Relaxed structures: W2Mo5

In W2Mo5, one Mo atom in 20 (site 3 of 3) was replaced by Cr or Ta. All runs used one cell of 28 atoms, in which the atoms and the lattice relaxed.

Cr substituting for Mo (site 3 of 3) in W2Mo5 (C2/m), 1 in 20, relaxed in PBE:
{"group": "C2/m", "cell": {"a": 10.493, "b": 8.949, "c": 9.449, "beta": 95.74}, "sites": [["Cr", "2a", 0, 0, 0], ["Mo", "2b", 0, 0.5, 0], ["Mo", "4h", 0, 0.2496, 0.5], ["Mo", "4i", 0.1427, 0, 0.5721], ["Mo", "4i", 0.1429, 0.5, 0.5724], ["Mo", "4i", 0.2124, 0, 0.8587], ["Mo", "4i", 0.2153, 0.5, 0.8585], ["Mo", "8j", 0.1421, 0.2481, 0.0711], ["Mo", "8j", 0.2139, 0.2498, 0.3568], ["W", "4i", 0.0709, 0, 0.2832], ["W", "4i", 0.0715, 0.5, 0.2855], ["W", "8j", 0.0715, 0.2489, 0.7874]]}

Ta substituting for Mo (site 3 of 3) in W2Mo5 (C2/m), 1 in 20, relaxed in PBE:
{"group": "C2/m", "cell": {"a": 10.521, "b": 8.988, "c": 9.5, "beta": 95.68}, "sites": [["Mo", "2b", 0, 0.5, 0], ["Mo", "4h", 0, 0.2508, 0.5], ["Mo", "4i", 0.1426, 0.5, 0.5714], ["Mo", "4i", 0.1431, 0, 0.5713], ["Mo", "4i", 0.2138, 0.5, 0.8565], ["Mo", "4i", 0.2156, 0, 0.8565], ["Mo", "8j", 0.1436, 0.2516, 0.0724], ["Mo", "8j", 0.2144, 0.2502, 0.3578], ["Ta", "2a", 0, 0, 0], ["W", "4i", 0.0718, 0.5, 0.2864], ["W", "4i", 0.0719, 0, 0.2887], ["W", "8j", 0.0712, 0.2502, 0.7855]]}
